Relaxed structures: CaMgAsO4F

In CaMgAsO4F, one As atom in 4 was replaced by P, Ge or Sb. All runs used one cell of 32 atoms, in which the atoms and the lattice relaxed.

CaMgAsO4F (C2/c), relaxed in PBEsol (our DFT code):
{"group": "C2/c", "cell": {"a": 6.701, "b": 8.941, "c": 7.075, "beta": 113.5}, "sites": [["As", "4e", 0, 0.3216, 0.75], ["Ca", "4e", 0, 0.3326, 0.25], ["F", "4e", 0, 0.0834, 0.25], ["Mg", "4a", 0, 0, 0], ["O", "8f", 0.1146, 0.215, 0.6201], ["O", "8f", 0.1788, 0.4395, 0.9244]]}

CaMgAsO4F (C2/c), relaxed in SG4 (VASP):
{"group": "C2/c", "cell": {"a": 6.72, "b": 8.96, "c": 7.092, "beta": 113.52}, "sites": [["As", "4e", 0, 0.3212, 0.75], ["Ca", "4e", 0, 0.3326, 0.25], ["F", "4e", 0, 0.0823, 0.25], ["Mg", "4a", 0, 0, 0], ["O", "8f", 0.1144, 0.2143, 0.6191], ["O", "8f", 0.1796, 0.4396, 0.9249]]}

CaMgAsO4F (C2/c), relaxed in HSE03 (our DFT code):
{"group": "C2/c", "cell": {"a": 6.726, "b": 8.951, "c": 7.122, "beta": 113.55}, "sites": [["As", "4e", 0, 0.3218, 0.75], ["Ca", "4e", 0, 0.3314, 0.25], ["F", "4e", 0, 0.0811, 0.25], ["Mg", "4a", 0, 0, 0], ["O", "8f", 0.1116, 0.2159, 0.621], ["O", "8f", 0.179, 0.4386, 0.9194]]}

P substituting for As in CaMgAsO4F (C2/c), 1 in 4, relaxed in HSE06 (our DFT code):
32
Lattice="-6.6799 0 -0.0117 0.5266 -4.4476 6.5042 0.5266 4.4476 6.5042" pbc="T T T"
O -6.011 -0.529 1.132
Mg -4.089 -0.019 1.683
O -2.162 0.527 2.197
Ca -1.43 -1.516 3.292
F -4.77 0.753 3.286
As -1.43 1.578 3.292
O -5.782 -1.978 4.057
O -2.547 2.529 4.132
O -0.698 0.527 4.387
Mg -5.451 -0.019 4.889
O -3.529 -0.529 5.44
O -1.703 -2.531 5.687
O -5.068 1.907 5.72
Ca -6.139 -2.959 6.471
As -2.821 -1.591 6.535
F -6.144 -0.719 6.535
F -2.87 3.728 6.541
Ca -2.875 1.489 6.605
As 0.487 2.856 6.553
O -3.946 -2.541 7.356
O -0.631 1.917 7.401
O -2.114 -0.566 7.667
Mg -0.178 0 8.18
O -4.95 0.653 8.782
O 0.213 -1.919 8.957
O -3.232 2.469 9.02
Ca -4.243 -1.455 9.79
F -0.903 0.711 9.796
P -4.243 1.585 9.79
O -3.537 0.653 10.798
Mg -1.629 0 11.413
O 0.307 -0.566 11.926

P substituting for As in CaMgAsO4F (C2/c), 1 in 4, relaxed in PBEsol (our DFT code):
32
Lattice="-6.6564 0 -0.0182 0.5312 -4.4437 6.4676 0.5312 4.4437 6.4676" pbc="T T T"
O -6.005 -0.519 1.15
Mg -4.072 -0.022 1.672
O -2.139 0.517 2.152
Ca -1.422 -1.505 3.272
F -4.75 0.774 3.263
As -1.422 1.577 3.272
O -5.777 -1.968 4.029
O -2.556 2.532 4.114
O -0.705 0.517 4.392
Mg -5.428 -0.022 4.853
O -3.495 -0.519 5.375
O -1.668 -2.535 5.648
O -5.023 1.896 5.677
Ca -6.112 -2.966 6.43
As -2.804 -1.591 6.497
F -6.115 -0.739 6.491
As 0.491 2.853 6.515
F -2.854 3.704 6.502
Ca -2.857 1.478 6.563
O -3.946 -2.548 7.316
O -0.645 1.908 7.363
O -2.116 -0.556 7.656
Mg -0.167 0.001 8.132
O -4.915 0.647 8.704
O 0.244 -1.912 8.897
O -3.192 2.475 8.964
Ca -4.219 -1.443 9.73
F -0.891 0.731 9.739
P -4.219 1.585 9.73
O -3.522 0.647 10.757
Mg -1.614 0.001 11.347
O 0.335 -0.556 11.823

P substituting for As in CaMgAsO4F (C2/c), 1 in 4, relaxed in r2SCAN (our DFT code):
32
Lattice="-6.6541 0 -0.0228 0.5355 -4.4459 6.4622 0.5355 4.4459 6.4622" pbc="T T T"
O -5.996 -0.535 1.139
Mg -4.069 -0.021 1.667
O -2.14 0.531 2.155
Ca -1.419 -1.509 3.268
F -4.746 0.759 3.256
As -1.419 1.58 3.268
O -5.766 -1.97 4.021
O -2.542 2.532 4.107
O -0.698 0.531 4.38
Mg -5.423 -0.021 4.846
O -3.496 -0.535 5.374
O -1.673 -2.536 5.645
O -5.027 1.899 5.668
Ca -6.106 -2.964 6.423
As -2.799 -1.594 6.489
F -6.107 -0.725 6.482
As 0.496 2.852 6.509
F -2.849 3.721 6.493
Ca -2.85 1.482 6.552
O -3.93 -2.546 7.307
O -0.629 1.909 7.353
O -2.104 -0.568 7.637
Mg -0.162 0.002 8.125
O -4.909 0.659 8.698
O 0.24 -1.914 8.891
O -3.191 2.476 8.955
Ca -4.211 -1.448 9.719
F -0.884 0.716 9.73
P -4.211 1.59 9.719
O -3.513 0.659 10.74
Mg -1.605 0.002 11.336
O 0.337 -0.568 11.824

P substituting for As in CaMgAsO4F (C2/c), 1 in 4, relaxed in HSE03 (our DFT code):
32
Lattice="-6.6826 0 -0.0115 0.5268 -4.449 6.5057 0.5268 4.449 6.5057" pbc="T T T"
O -6.013 -0.527 1.132
Mg -4.091 -0.019 1.684
O -2.164 0.526 2.199
Ca -1.431 -1.517 3.293
F -4.772 0.753 3.287
As -1.431 1.578 3.293
O -5.783 -1.98 4.059
O -2.548 2.529 4.133
O -0.698 0.526 4.387
Mg -5.453 -0.019 4.89
O -3.531 -0.527 5.442
O -1.704 -2.532 5.688
O -5.07 1.908 5.721
Ca -6.141 -2.959 6.472
As -2.822 -1.591 6.537
F -6.146 -0.719 6.537
F -2.871 3.73 6.543
Ca -2.876 1.49 6.608
As 0.487 2.858 6.554
O -3.947 -2.541 7.358
O -0.631 1.917 7.403
O -2.115 -0.564 7.669
Mg -0.178 0 8.182
O -4.953 0.652 8.785
O 0.213 -1.92 8.958
O -3.234 2.469 9.021
Ca -4.245 -1.457 9.793
F -0.904 0.711 9.799
P -4.245 1.584 9.793
O -3.538 0.652 10.8
Mg -1.63 0 11.415
O 0.307 -0.564 11.928

Ge substituting for As in CaMgAsO4F (C2/c), 1 in 4, spin-polarized, relaxed in HSE06 (our DFT code):
32
Lattice="-6.7621 0 0.0731 0.4507 -4.5145 6.4879 0.4507 4.5145 6.4879" pbc="T T T"
O -6.05 -0.532 1.189
Mg -4.112 -0.003 1.69
O -2.189 0.58 2.181
Ca -1.489 -1.511 3.305
F -4.871 0.685 3.342
As -1.489 1.614 3.305
O -2.624 2.562 4.124
O -6.06 -1.883 4.254
O -0.789 0.58 4.429
Mg -5.629 -0.003 4.993
O -3.691 -0.532 5.495
O -1.896 -2.577 5.681
O -5.2 1.948 5.774
Ca 0.397 -2.975 6.477
As 0.441 2.906 6.533
F -2.977 3.798 6.512
As -2.97 -1.609 6.565
F 0.448 -0.716 6.586
Ca -2.925 1.54 6.621
O -4.09 -2.566 7.398
O -0.632 1.938 7.417
O -2.207 -0.584 7.658
Mg -0.312 -0.043 8.204
O -5.051 0.472 8.813
O -3.231 2.632 8.917
O 0.096 -1.953 8.974
Ca -4.42 -1.62 9.83
F -1.039 0.737 9.793
Ge -4.42 1.785 9.83
O -3.788 0.472 10.846
Mg -1.765 -0.043 11.383
O 0.129 -0.584 11.928

Ge substituting for As in CaMgAsO4F (C2/c), 1 in 4, spin-polarized, relaxed in PBEsol (our DFT code):
32
Lattice="-6.7347 0 0.0683 0.4531 -4.5068 6.453 0.4531 4.5068 6.453" pbc="T T T"
O -6.044 -0.516 1.207
Mg -4.099 -0.004 1.681
O -2.168 0.567 2.14
Ca -1.481 -1.503 3.286
F -4.849 0.711 3.321
As -1.481 1.612 3.286
O -2.635 2.562 4.109
O -6.047 -1.885 4.236
O -0.794 0.567 4.433
Mg -5.598 -0.004 4.96
O -3.653 -0.516 5.434
O -1.861 -2.578 5.647
O -5.149 1.936 5.737
Ca 0.401 -2.979 6.439
As -2.955 -1.605 6.531
F 0.441 -0.737 6.541
As 0.445 2.902 6.495
F -2.95 3.77 6.485
Ca -2.911 1.528 6.587
O -4.096 -2.571 7.357
O -0.649 1.928 7.379
O -2.212 -0.577 7.659
Mg -0.295 -0.036 8.16
O -5.039 0.474 8.715
O 0.125 -1.945 8.917
O -3.197 2.622 8.858
F -1.028 0.758 9.739
Ca -4.396 -1.596 9.774
Ge -4.396 1.761 9.774
O -3.752 0.474 10.832
Mg -1.762 -0.036 11.319
O 0.155 -0.577 11.82

Ge substituting for As in CaMgAsO4F (C2/c), 1 in 4, spin-polarized, relaxed in r2SCAN (our DFT code):
32
Lattice="-6.7371 0 0.0612 0.46 -4.51 6.4471 0.46 4.51 6.4471" pbc="T T T"
O -6.037 -0.534 1.195
Mg -4.096 -0.004 1.675
O -2.17 0.581 2.142
Ca -1.478 -1.506 3.282
F -4.847 0.695 3.312
As -1.478 1.613 3.282
O -2.619 2.562 4.102
O -6.039 -1.882 4.223
O -0.787 0.581 4.422
Mg -5.598 -0.004 4.95
O -3.657 -0.534 5.429
O -1.868 -2.581 5.64
O -5.155 1.94 5.725
Ca 0.401 -2.977 6.448
As -2.95 -1.609 6.519
F 0.455 -0.72 6.54
As 0.453 2.901 6.491
F -2.952 3.79 6.47
Ca -2.898 1.533 6.563
O -4.079 -2.57 7.347
O -0.629 1.929 7.37
O -2.199 -0.588 7.632
Mg -0.294 -0.038 8.15
O -5.027 0.481 8.718
O -3.195 2.628 8.848
O 0.122 -1.948 8.908
F -1.018 0.743 9.729
Ca -4.387 -1.604 9.759
Ge -4.387 1.776 9.759
O -3.747 0.481 10.801
Mg -1.743 -0.038 11.307
O 0.162 -0.588 11.826

Ge substituting for As in CaMgAsO4F (C2/c), 1 in 4, spin-polarized, relaxed in HSE03 (our DFT code):
32
Lattice="-6.7651 0 0.0732 0.4509 -4.5156 6.4908 0.4509 4.5156 6.4908" pbc="T T T"
O -6.052 -0.531 1.189
Mg -4.114 -0.003 1.691
O -2.191 0.578 2.183
Ca -1.49 -1.513 3.307
F -4.873 0.685 3.343
As -1.49 1.614 3.307
O -2.625 2.562 4.126
O -6.062 -1.884 4.257
O -0.79 0.578 4.431
Mg -5.631 -0.003 4.995
O -3.694 -0.531 5.498
O -1.897 -2.577 5.683
O -5.203 1.949 5.775
Ca 0.398 -2.975 6.48
As 0.442 2.907 6.536
F -2.978 3.8 6.516
As -2.971 -1.608 6.568
F 0.449 -0.716 6.589
Ca -2.927 1.541 6.624
O -4.092 -2.566 7.402
O -0.633 1.939 7.421
O -2.208 -0.583 7.661
Mg -0.313 -0.043 8.207
O -5.055 0.471 8.816
O -3.232 2.632 8.921
O 0.096 -1.953 8.978
Ca -4.422 -1.621 9.834
F -1.039 0.736 9.798
Ge -4.422 1.784 9.834
O -3.789 0.471 10.852
Mg -1.766 -0.042 11.388
O 0.129 -0.582 11.934

Sb substituting for As in CaMgAsO4F (C2/c), 1 in 4, relaxed in HSE06 (our DFT code):
32
Lattice="-6.7875 0 0.0316 0.4932 -4.5082 6.5658 0.4932 4.5082 6.5658" pbc="T T T"
O -6.046 -0.598 1.2
Mg -4.104 0.02 1.671
O -2.176 0.587 2.21
Ca -1.474 -1.488 3.334
F -4.868 0.683 3.35
As -1.474 1.624 3.334
O -2.595 2.564 4.176
O -6.121 -1.872 4.297
O -0.773 0.587 4.458
Mg -5.633 0.02 5.028
O -3.69 -0.598 5.5
O -1.831 -2.563 5.802
O -5.187 1.954 5.768
Ca -2.864 1.537 6.542
As -2.95 -1.605 6.632
F 0.413 -0.734 6.613
As 0.494 2.903 6.602
F -2.869 3.774 6.621
Ca 0.408 -2.971 6.692
O -0.625 1.945 7.432
O -4.056 -2.554 7.498
O -2.216 -0.527 7.701
Mg -0.278 0.002 8.248
O -5.132 0.42 8.728
O -3.122 2.636 8.968
O 0.139 -1.944 9.058
Ca -4.375 -1.571 9.916
F -0.981 0.75 9.9
Sb -4.375 1.632 9.916
O -3.618 0.42 11.104
Mg -1.684 0.002 11.552
O 0.253 -0.527 12.099

Sb substituting for As in CaMgAsO4F (C2/c), 1 in 4, relaxed in PBEsol (our DFT code):
32
Lattice="-6.7642 0 0.0253 0.4974 -4.5032 6.5241 0.4974 4.5032 6.5241" pbc="T T T"
O -6.038 -0.59 1.223
Mg -4.089 0.023 1.655
O -2.149 0.579 2.16
Ca -1.466 -1.476 3.311
F -4.848 0.7 3.324
As -1.466 1.625 3.311
O -2.607 2.572 4.15
O -6.121 -1.867 4.279
O -0.783 0.579 4.463
Mg -5.608 0.023 4.993
O -3.658 -0.59 5.425
O -5.139 1.946 5.72
O -1.797 -2.568 5.756
Ca -2.849 1.525 6.497
Ca 0.413 -2.978 6.649
As -2.935 -1.605 6.586
F 0.415 -0.754 6.572
As 0.499 2.898 6.561
F -2.85 3.749 6.575
O -0.638 1.935 7.391
O -4.061 -2.557 7.452
O -2.215 -0.517 7.678
Mg -0.271 0.002 8.196
O -5.085 0.408 8.63
O -3.078 2.636 8.893
O 0.171 -1.931 8.997
Ca -4.351 -1.558 9.848
F -0.969 0.77 9.835
Sb -4.351 1.633 9.848
O -3.617 0.408 11.066
Mg -1.667 0.002 11.475
O 0.277 -0.517 11.993

Sb substituting for As in CaMgAsO4F (C2/c), 1 in 4, relaxed in r2SCAN (our DFT code):
32
Lattice="-6.7613 0 0.0181 0.5041 -4.5057 6.5239 0.5041 4.5057 6.5239" pbc="T T T"
O -6.03 -0.6 1.202
Mg -4.085 0.022 1.651
O -2.151 0.594 2.166
Ca -1.462 -1.479 3.31
F -4.843 0.685 3.319
As -1.462 1.629 3.31
O -2.592 2.572 4.144
O -6.104 -1.867 4.268
O -0.774 0.594 4.453
Mg -5.601 0.022 4.986
O -3.656 -0.6 5.435
O -5.14 1.947 5.717
O -1.801 -2.568 5.753
Ca -2.84 1.529 6.495
Ca 0.42 -2.977 6.648
As -2.926 -1.608 6.583
F 0.42 -0.74 6.57
As 0.506 2.898 6.56
F -2.84 3.766 6.573
O -4.041 -2.558 7.444
O -0.619 1.938 7.39
O -2.2 -0.534 7.67
Mg -0.261 0.001 8.195
O -5.08 0.421 8.631
O -3.078 2.639 8.893
O 0.172 -1.933 8.999
Ca -4.339 -1.565 9.842
F -0.958 0.755 9.833
Sb -4.339 1.634 9.842
O -3.598 0.421 11.054
Mg -1.655 0.001 11.472
O 0.284 -0.534 11.997

Sb substituting for As in CaMgAsO4F (C2/c), 1 in 4, relaxed in SG4 (VASP):
32
Lattice="-6.7813 0 0.0263 0.4976 -4.5115 6.5386 0.4976 4.5115 6.5386" pbc="T T T"
O -6.05 -0.593 1.232
Mg -4.1 0.022 1.661
O -2.159 0.58 2.161
Ca -1.471 -1.478 3.319
F -4.861 0.693 3.332
As -1.471 1.633 3.319
O -2.616 2.584 4.166
O -6.138 -1.865 4.294
O -0.782 0.58 4.477
Mg -5.623 0.022 5.004
O -3.672 -0.593 5.433
O -5.151 1.941 5.729
O -1.8 -2.58 5.762
Ca -2.859 1.527 6.515
As -2.943 -1.614 6.6
F 0.416 -0.745 6.586
As 0.499 2.898 6.577
F -2.86 3.766 6.591
Ca 0.415 -2.984 6.662
O -0.644 1.931 7.415
O -4.073 -2.57 7.475
O -2.217 -0.519 7.698
Mg -0.271 0.002 8.215
O -5.102 0.413 8.648
O -3.087 2.647 8.909
O 0.173 -1.927 9.011
Ca -4.364 -1.558 9.871
F -0.973 0.76 9.858
Sb -4.364 1.642 9.871
O -3.625 0.413 11.094
Mg -1.675 0.002 11.501
O 0.272 -0.519 12.017

Sb substituting for As in CaMgAsO4F (C2/c), 1 in 4, relaxed in HSE03 (our DFT code):
32
Lattice="-6.7906 0 0.0318 0.4932 -4.5097 6.5677 0.4932 4.5097 6.5677" pbc="T T T"
O -6.049 -0.597 1.2
Mg -4.106 0.02 1.672
O -2.178 0.586 2.211
Ca -1.475 -1.489 3.335
As -1.475 1.624 3.335
F -4.871 0.683 3.351
O -2.596 2.564 4.178
O -6.125 -1.873 4.3
O -0.772 0.586 4.459
Mg -5.635 0.02 5.03
O -3.693 -0.597 5.502
O -1.832 -2.563 5.804
O -5.19 1.955 5.77
Ca -2.865 1.539 6.544
As -2.952 -1.605 6.635
F 0.413 -0.734 6.615
As 0.494 2.905 6.604
F -2.87 3.776 6.623
Ca 0.408 -2.971 6.694
O -0.625 1.946 7.435
O -4.058 -2.554 7.5
O -2.217 -0.526 7.703
Mg -0.279 0.002 8.25
O -5.135 0.418 8.731
O -3.123 2.636 8.97
O 0.139 -1.945 9.06
Ca -4.377 -1.572 9.919
F -0.982 0.75 9.903
Sb -4.377 1.632 9.919
O -3.62 0.418 11.106
Mg -1.685 0.002 11.556
O 0.252 -0.526 12.103
